Computed properties of Zr3Ta2CrC6 (P3m1)

The starting structure is that of TaC (Fm-3m), with 1/2 of the Ta replaced by Zr and 1/6 of the Ta replaced by Cr in one ordered arrangement.

We optimised the atoms and lattice with plane-wave PBEsol in Quantum ESPRESSO, keeping the symmetry. For comparison we relaxed it with the machine-learned potential MACE-MPA-0.

Computing times, on virtual CPUs of a shared server
Method | k-points | One run
PBEsol (Quantum ESPRESSO) | 12×12×2 | 11 min on 8 CPUs
MACE-MPA-0 | n/a | under 1 s on 1 CPU
One run is the wall time to compute the 12-atom cell from scratch, at fixed geometry with those k-points, plus any analysis of its bands, orbitals and charges, which differs between methods.

The density of states is a broadened average over interpolated bands, and can be 20% or more from the value at the Fermi level itself. The formation energy's elemental references include diamond-cubic C. The spins were started parallel, and another order may lie lower.

Trigonal, P3m1 (No. 156), with a = 3.199 Å, c = 15.359 Å
C 1a (0, 0, 0.2544), 1b (1/3, 2/3, 0.4172), 1c (2/3, 1/3, 0.5979), 1a (0, 0, 0.7590), 1b (1/3, 2/3, 0.8967), 1c (2/3, 1/3, 0.0751)
Cr 1c (2/3, 1/3, 0.8287)
Zr 1a (0, 0, 0.9846), 1b (1/3, 2/3, 0.1627), 1a (0, 0, 0.5073)
Ta 1c (2/3, 1/3, 0.3358), 1b (1/3, 2/3, 0.6807)

At 0 K, MACE-MPA-0 finds it unstable, with imaginary vibration in a supercell of 48 atoms (down to 60i cm⁻¹).

Formation energy (eV/atom): PBEsol gives −0.668, MACE-MPA-0 gives −0.625
Spin moment per atom (μB): PBEsol gives 0.14
Volume per atom (Å³): PBEsol gives 11.34, MACE-MPA-0 gives 11.63
Bulk modulus (GPa): MACE-MPA-0 gives 282
Density of states within 0.4 eV of E_F (states/eV per atom): PBEsol gives 0.36

It has no band gap in PBEsol.